Computed properties of Cr4Fe3Ni (P-4m2)

Cr4Fe3Ni was modelled from Mn4Fe3Ni (Pmm2; itself made from Fe by substitution) by replacing Mn by Cr.

PBEsol: plane-wave DFT (our DFT code), gave the structure

Computing times, on virtual CPUs of a shared AMD EPYC server
Method | k-points | One run
PBEsol (our DFT code) | 11×11×5 | 1.8 min on 1 CPU
r2SCAN (VASP) | 11×11×5 | not given
PBEsol+DMFT (w2dynamics) | 14×14×8 | not given
One run is the wall time to compute the 8-atom cell from scratch, at fixed geometry with those k-points, plus any analysis of its bands, orbitals and charges, which differs between methods. DMFT's k-points and times are for primitive cells, which can have fewer atoms, and one run covers its bands and all the iterations of its loop.

The density of states is a broadened average over interpolated bands, and can be 20% or more from the value at the Fermi level itself. Bulk Cr4Fe3Ni was computed with parallel spins. At its relaxed geometry under PBEsol, the lower of two antiparallel starts ends within 15 meV per magnetic atom, so the true order is left open.

The crystal is tetragonal (P-4m2). Its primitive cell in POSCAR format:
Cr4Fe3Ni
1.0
3.4926 0 0
0 3.4926 0
0 0 6.9511
Cr Fe Ni
4 3 1
Direct
0.5 0 0.2518
0.5 0.5 0
0 0.5 0.7482
0.5 0.5 0.5
0.5 0 0.7509
0 0 0.5
0 0.5 0.2491
0 0 0

Property | PBEsol
Formation energy (eV/atom) | 0.076
Spin moment per atom (μB) | 0.13
Volume per atom (Å³) | 10.60
Density of states at E_F (states/eV per atom) | 1.09

It has no band gap in PBEsol, and the states at the Fermi level are mainly Cr d and Fe d. The hybrid HSE06 in our DFT code has no result, as its electronic state failed the program's own checks. The machine-learned potential SevenNet-l3i5 has no result, as it relaxes the crystal to another structure. Dynamical mean-field theory (PBEsol+DMFT in w2dynamics; U = 4.5 eV and J = 0.7 eV on Cr d; U = 6.6 eV and J = 0.82 eV on Fe d; U = 8.5 eV and J = 0.93 eV on Ni d) describes the paramagnet at 600 K. Such results depend on U and J. The paramagnet is a Fermi liquid. It has a mass enhancement of 1.6 and no large unscreened d moment.

In PBEsol it is unstable against its elements.